Relaxed structures: Pd5Ni4

A uniaxial stress strained Pd5Ni4 along [100]. Positive strain is tensile. Indices refer to the conventional cell of the ordered crystal (Immm). On the cubic axes of the simpler crystal in which Ni and Pd aren't told apart, [100] is of the type <110>. The atoms and the rest of the lattice relaxed, so that the only stress is the imposed one.

Pd5Ni4 (Immm), spin-polarized, relaxed in r2SCAN (VASP):
{"group": "Immm", "cell": {"a": 2.717, "b": 8.085, "c": 10.892}, "sites": [["Ni", "8l", 0, 0.3266, 0.3343], ["Pd", "2a", 0, 0, 0], ["Pd", "4g", 0, 0.3309, 0], ["Pd", "4i", 0, 0, 0.3164]]}

Pd5Ni4 (Immm), -2% uniaxial strain along [100], spin-polarized, relaxed in r2SCAN (VASP):
{"group": "Immm", "cell": {"a": 2.663, "b": 8.08, "c": 11.05}, "sites": [["Ni", "8l", 0, 0.3271, 0.334], ["Pd", "2a", 0, 0, 0], ["Pd", "4g", 0, 0.3308, 0], ["Pd", "4i", 0, 0, 0.3172]]}

Pd5Ni4 (Immm), -2% uniaxial strain along [100], spin-polarized, relaxed in PBEsol (VASP):
{"group": "Immm", "cell": {"a": 2.616, "b": 7.991, "c": 10.989}, "sites": [["Ni", "8l", 0, 0.3275, 0.3321], ["Pd", "2a", 0, 0, 0], ["Pd", "4g", 0, 0.3304, 0], ["Pd", "4i", 0, 0, 0.32]]}

Pd5Ni4 (Immm), -1% uniaxial strain along [100], spin-polarized, relaxed in r2SCAN (VASP):
{"group": "Immm", "cell": {"a": 2.69, "b": 8.081, "c": 10.974}, "sites": [["Ni", "8l", 0, 0.3269, 0.3341], ["Pd", "2a", 0, 0, 0], ["Pd", "4g", 0, 0.3308, 0], ["Pd", "4i", 0, 0, 0.3169]]}

Pd5Ni4 (Immm), -1% uniaxial strain along [100], spin-polarized, relaxed in PBEsol (VASP):
{"group": "Immm", "cell": {"a": 2.642, "b": 7.993, "c": 10.915}, "sites": [["Ni", "8l", 0, 0.3274, 0.3321], ["Pd", "2a", 0, 0, 0], ["Pd", "4g", 0, 0.3304, 0], ["Pd", "4i", 0, 0, 0.3197]]}

Pd5Ni4 (Immm), +1% uniaxial strain along [100], spin-polarized, relaxed in r2SCAN (VASP):
{"group": "Immm", "cell": {"a": 2.745, "b": 8.086, "c": 10.811}, "sites": [["Ni", "8l", 0, 0.3265, 0.3344], ["Pd", "2a", 0, 0, 0], ["Pd", "4g", 0, 0.331, 0], ["Pd", "4i", 0, 0, 0.3161]]}

Pd5Ni4 (Immm), +1% uniaxial strain along [100], spin-polarized, relaxed in PBEsol (VASP):
{"group": "Immm", "cell": {"a": 2.696, "b": 7.998, "c": 10.758}, "sites": [["Ni", "8l", 0, 0.3269, 0.3321], ["Pd", "2a", 0, 0, 0], ["Pd", "4g", 0, 0.3305, 0], ["Pd", "4i", 0, 0, 0.3191]]}

Pd5Ni4 (Immm), +2% uniaxial strain along [100], spin-polarized, relaxed in r2SCAN (VASP):
{"group": "Immm", "cell": {"a": 2.772, "b": 8.088, "c": 10.729}, "sites": [["Ni", "8l", 0, 0.3263, 0.3344], ["Pd", "2a", 0, 0, 0], ["Pd", "4g", 0, 0.331, 0], ["Pd", "4i", 0, 0, 0.3157]]}

Pd5Ni4 (Immm), +2% uniaxial strain along [100], spin-polarized, relaxed in PBEsol (VASP):
{"group": "Immm", "cell": {"a": 2.723, "b": 8.0, "c": 10.676}, "sites": [["Ni", "8l", 0, 0.3267, 0.3321], ["Pd", "2a", 0, 0, 0], ["Pd", "4g", 0, 0.3305, 0], ["Pd", "4i", 0, 0, 0.3187]]}

Pd5Ni4 (Immm), +2% uniaxial strain along [100], other dimensions held, spin-polarized, relaxed in r2SCAN (VASP):
{"group": "Immm", "cell": {"a": 2.772, "b": 8.085, "c": 10.892}, "sites": [["Ni", "8l", 0, 0.3273, 0.3346], ["Pd", "2a", 0, 0, 0], ["Pd", "4g", 0, 0.3309, 0], ["Pd", "4i", 0, 0, 0.3161]]}

Pd5Ni4 (Immm), +2% uniaxial strain along [100], other dimensions held, spin-polarized, relaxed in PBEsol (VASP):
{"group": "Immm", "cell": {"a": 2.723, "b": 7.996, "c": 10.837}, "sites": [["Ni", "8l", 0, 0.3274, 0.3321], ["Pd", "2a", 0, 0, 0], ["Pd", "4g", 0, 0.3304, 0], ["Pd", "4i", 0, 0, 0.3193]]}
